Magnetic moments of Li2Cr6AgO12 (P-3)

The starting structure is that of NaLi2Ru6O12 (P-3), with Ru replaced by Cr, and Na replaced by Ag.

VASP relaxed the atoms and the lattice in PBE+U, with PBE PAW potentials (Li_sv, O, Cr_pv, Ag), a 520 eV cutoff, Gaussian smearing of 0.05 eV, U = 3.7 eV on Cr d and 3×3×8 k-points along the computed cell's own vectors. r2SCAN was run once at that geometry, with no U, from the same starting spins. Its potential for Cr has the 3p shell in the core. The spins are collinear and spin–orbit coupling is left out, so no moment has an orbital part. An atom's moment is the part within a sphere round it, so the atoms' moments needn't add up to the cell's. In a test, such moments on V to Ni lay typically 0.2 to 0.4 μB from measured ordered moments. In a test, a search of spin orders like the one below ended with antiparallel spins for three in four known antiferromagnets, and with parallel ones for seven in eight ferromagnets.

Computing times, on virtual CPUs of a shared Intel Xeon server
Method | k-points | Work | Runs | Total CPU time
PBE+U (VASP) | 3×3×8 | 1 cell of 21 atoms, relaxed | 12 | 3.7 h
r2SCAN (VASP) | 3×3×8 | 1 cell of 21 atoms, fixed geometry | 1 | 42 min
A total includes any relaxation, mostly from another method's geometry, and further runs for band edges, spin states, other properties or references, whose cells and meshes can differ.

In a metal, r2SCAN tends to overstate moments. The PBE+U formation energy is against the pure elements, each relaxed by the same method but with no U on Cr. It includes the fitted corrections of Wang et al. (2021) that the Materials Project uses: −0.687 eV for each O and −1.999 eV for each Cr. In a test on known compounds, such values lay typically 0.05 eV per atom from measured enthalpies, and over 0.18 in one case of ten. It doesn't show whether the crystal is stable against other compounds.

The crystal is trigonal (P-3). Its 21-atom cell in fractional coordinates:
a, b, c = 9.081, 9.081, 2.963 Å; α, β, γ = 90°, 90°, 120°
Li 0.6667 0.3333 0.8987
Li 0.3333 0.6667 0.1013
O 0.5274 0.4016 0.2446
O 0.4016 0.8742 0.7554
O 0.4726 0.5984 0.7554
O 0.1258 0.5274 0.7554
O 0.8742 0.4726 0.2446
O 0.1074 0.8003 0.2464
O 0.3071 0.1074 0.7536
O 0.5984 0.1258 0.2446
O 0.1997 0.3071 0.2464
O 0.8926 0.1997 0.7536
O 0.8003 0.6929 0.7536
O 0.6929 0.8926 0.2464
Cr 0.3592 0.347 0.7384
Cr 0.653 0.0122 0.7384
Cr 0.347 0.9878 0.2616
Cr 0.9878 0.6408 0.7384
Cr 0.0122 0.3592 0.2616
Cr 0.6408 0.653 0.2616
Ag 0 0 0

Spin moments in μB, in the same order of atoms:
PBE+U: 0.00 0.00 −0.10 −0.10 −0.10 −0.10 −0.10 −0.16 −0.16 −0.10 −0.16 −0.16 −0.16 −0.16 2.74 2.74 2.74 2.74 2.74 2.74 −0.10
r2SCAN: 0.00 0.00 −0.05 −0.05 −0.05 −0.05 −0.05 −0.10 −0.10 −0.05 −0.10 −0.10 −0.10 −0.10 2.61 2.61 2.61 2.61 2.61 2.61 −0.06

Net spin moment of the 21-atom cell: PBE+U gives 15.00 μB, r2SCAN gives 15.00 μB
Formation energy: PBE+U gives −2.086 eV/atom
Volume: PBE+U gives 10.08 Å³ per atom

In PBE+U the state given has parallel spins, and no gap or one of under 0.1 eV. Its spins started with sizes of 4 μB on Cr. The crystal was first relaxed from a start with parallel spins, and two other patterns of signs were then tried at that geometry. The first state is the one given. The nearest other had antiparallel spins that don't cancel, with a net moment of 4.89 μB for this cell, and lay 63 meV per atom of Cr above it. An order that wasn't tried may lie lower. The relaxation kept the symmetry of the atoms and their starting spins. Any distortions of under 0.02 Å were then averaged out.